Relaxed structures: Au3Cd2

A uniaxial stress strained Au3Cd2 along [010]. Positive strain is tensile. The atoms and the rest of the lattice relaxed, so that the only stress is the imposed one.

Au3Cd2 (C2/m), -1% uniaxial strain along [010], relaxed in PBEsol (VASP):
{"group": "C2/m", "cell": {"a": 9.214, "b": 4.106, "c": 6.543, "beta": 133.59}, "sites": [["Au", "2d", 0, 0.5, 0.5], ["Au", "4i", 0.2021, 0.5, 0.1075], ["Cd", "4i", 0.0917, 0, 0.2944]]}

Au3Cd2 (C2/m), -0.5% uniaxial strain along [010], relaxed in PBEsol (VASP):
{"group": "C2/m", "cell": {"a": 9.172, "b": 4.127, "c": 6.514, "beta": 133.37}, "sites": [["Au", "2d", 0, 0.5, 0.5], ["Au", "4i", 0.2018, 0.5, 0.1067], ["Cd", "4i", 0.0923, 0, 0.295]]}

Au3Cd2 (C2/m), +0.5% uniaxial strain along [010], relaxed in PBEsol (VASP):
{"group": "C2/m", "cell": {"a": 9.114, "b": 4.169, "c": 6.466, "beta": 133.12}, "sites": [["Au", "2d", 0, 0.5, 0.5], ["Au", "4i", 0.2012, 0.5, 0.1054], ["Cd", "4i", 0.0931, 0, 0.2961]]}

Au3Cd2 (C2/m), +1% uniaxial strain along [010], relaxed in PBEsol (VASP):
{"group": "C2/m", "cell": {"a": 9.089, "b": 4.189, "c": 6.444, "beta": 133.0}, "sites": [["Au", "2d", 0, 0.5, 0.5], ["Au", "4i", 0.2009, 0.5, 0.1048], ["Cd", "4i", 0.0934, 0, 0.2966]]}

Au3Cd2 (C2/m), +1% uniaxial strain along [010], other dimensions held, relaxed in PBEsol (VASP):
{"group": "C2/m", "cell": {"a": 9.141, "b": 4.189, "c": 6.488, "beta": 133.23}, "sites": [["Au", "2d", 0, 0.5, 0.5], ["Au", "4i", 0.201, 0.5, 0.1054], ["Cd", "4i", 0.0927, 0, 0.2961]]}
